Orthorhombic GaB3N3As from first principles

This crystal was derived from AlB3N3P (Pmm2; itself made from BN by substitution) by replacing Al by Ga, then replacing P by As.

Method
VASP relaxed the cell in PBE+D3(BJ), with PBE PAW potentials (B, N, Ga_d, As), a 520 eV cutoff, Gaussian smearing of 0.1 eV. That geometry also served for the hybrid HSE06@PBE (GPAW).

Computing times, on virtual CPUs of a shared server
Method | k-points | One run
PBE+D3(BJ) (VASP) | 12×5×7 | not given
HSE06@PBE (GPAW) | 7×3×4 | 5.4 min on 2 CPUs
One run is the wall time to compute the 8-atom cell from scratch, at fixed geometry with those k-points, plus any analysis of its bands, orbitals and charges, which differs between methods.

A machine-learned potential finds that this structure, once disturbed, distorts and gains at least 201 meV per atom. In PBE+D3(BJ), the conduction edge lies off the points of symmetry and was only roughly located, which at times puts the electron mass 10% or more off.

Properties
Method | Band gap (eV) | Formation energy (eV/atom) | Volume per atom (Å³) | Harmonic-mean electron mass (m_e)
PBE+D3(BJ) | 0.55 | −0.161 | 12.27 | 0.477
HSE06@PBE | 1.42 | n/a | n/a | n/a

In PBE+D3(BJ) the gap is indirect; the valence edge is mainly B p and As p; the conduction edge is mainly B p. The tight-binding model GFN1-xTB disagrees on the band gap, giving 0.02 eV.

Structure
The crystal is orthorhombic (Pmm2). Its primitive cell in extended XYZ format, in Å:
8
Lattice="2.8501 0 0 0 6.7216 0 0 0 5.1232" pbc="T T T"
B 1.425 0 4.924
B 0 3.361 0.751
B 0 0 2.879
N 1.425 3.361 1.443
N 1.425 0 3.489
N 0 3.361 4.438
Ga 1.425 3.361 3.314
As 0 0 0.963

Ga has 3 N at 1.81 to 1.87 Å.